Crystal record: W2Co3Si (P63/mmc)

The starting structure is that of Mo2Co3Si (P63/mmc), with Mo replaced by W.

VASP relaxed the atoms and the lattice in PBE, with PBE PAW potentials (Si, Co, W_sv), a 520 eV cutoff, Gaussian smearing of 0.1 eV and 7×7×4 k-points along the computed cell's own vectors. The spins are collinear and spin–orbit coupling is left out, so no moment has an orbital part. An atom's moment is the part within a sphere round it, so the atoms' moments needn't add up to the cell's.

Computing times, on virtual CPUs of a shared Intel Xeon server
Method | k-points | Work | Runs | Total CPU time
PBE (VASP) | 7×7×4 | 1 cell of 12 atoms, relaxed | 5 | 2.3 h
A total includes any relaxation, mostly from another method's geometry, and further runs for band edges, spin states, other properties or references, whose cells and meshes can differ.

The PBE formation energy is against the pure elements, each relaxed by the same method, and has no fitted corrections. In a test on known compounds, such values lay typically 0.05 eV per atom from measured enthalpies, and over 0.18 in one case of ten. It doesn't show whether the crystal is stable against other compounds.

Net spin moment of the 12-atom cell: PBE gives 0.00 μB
Formation energy: PBE gives −0.289 eV/atom
Volume: PBE gives 12.10 Å³ per atom

In PBE the state given has no atom with a moment of 0.1 μB or more, and no gap or one of under 0.1 eV. Its spins started with sizes of 2.5 μB on Co. The crystal was first relaxed from a start with parallel spins, and two other patterns of signs were then tried at that geometry. Both ended with much the same moments as the first. An order that wasn't tried may lie lower. The relaxation kept the symmetry of the atoms and their starting spins. Any distortions of under 0.02 Å were then averaged out.

The crystal is hexagonal (P63/mmc). Its 12-atom cell in fractional coordinates:
a, b, c = 4.762, 4.762, 7.396 Å; α, β, γ = 90°, 90°, 120°
Si 0 0 0
Si 0 0 0.5
Co 0.1706 0.3412 0.75
Co 0.6588 0.8294 0.75
Co 0.1706 0.8294 0.75
Co 0.8294 0.6588 0.25
Co 0.3412 0.1706 0.25
Co 0.8294 0.1706 0.25
W 0.6667 0.3333 0.9359
W 0.3333 0.6667 0.0641
W 0.3333 0.6667 0.4359
W 0.6667 0.3333 0.5641

Spin moments in μB, in the same order of atoms:
PBE: 0.00 0.00 0.00 0.00 0.00 0.00 0.00 0.00 0.00 0.00 0.00 0.00